Computed properties of NbVRu4Zn2 (P4/mmm)

NbVRu4Zn2 was modelled from VRu2Zn (P4/mmm) by making a 1 + 1 superlattice of V and Nb (001) planes.

Structure relaxed by r2SCAN in the program VASP. Also run on that structure: LDA (GPAW). Relaxed separately: PBEsol (VASP) and the machine-learned potential PET-MAD-S 1.6.

Computing times, on virtual CPUs of a shared Intel Xeon server
Method | k-points | One run
r2SCAN (VASP) | 13×13×3 | not given
r2SCAN (GPAW) | 13×13×3 | 3 min on 8 CPUs
PBEsol (VASP) | 13×13×3 | not given
LDA (GPAW) | 13×13×3 | 6.5 min on 2 CPUs
MS-PBEl (VASP) | 13×13×3 | not given
PET-MAD-S 1.6 | n/a | under 1 s on 1 CPU
One run is the wall time to compute the 8-atom cell from scratch, at fixed geometry with those k-points, plus any analysis of its bands, orbitals and charges, which differs between methods.

The density of states is a broadened average over interpolated bands, and can be 20% or more from the value at the Fermi level itself.

Property | Method and value
Formation energy (eV/atom) | r2SCAN gives −0.296, PBEsol gives −0.212, PET-MAD-S 1.6 gives −0.297
Volume per atom (Å³) | r2SCAN gives 13.99, PBEsol gives 13.74, PET-MAD-S 1.6 gives 13.98
Bulk modulus (GPa) | PET-MAD-S 1.6 gives 198
Density of states within 0.4 eV of E_F (states/eV per atom) | r2SCAN gives 0.59, PBEsol gives 0.65, LDA gives 0.67

It has no band gap in r2SCAN, and the states at the Fermi level are mainly Ru d.

At 0 K, PET-MAD-S 1.6 finds no imaginary vibration in a supercell of 32 atoms.

The crystal is tetragonal (P4/mmm). Its primitive cell in extended XYZ format, in Å:
8
Lattice="3.0739 0 0 0 3.0739 0 0 0 11.8411" pbc="T T T"
Nb 0 0 0
V 0 0 5.921
Zn 0 0 3.03
Zn 0 0 8.811
Ru 1.537 1.537 1.542
Ru 1.537 1.537 7.345
Ru 1.537 1.537 4.496
Ru 1.537 1.537 10.299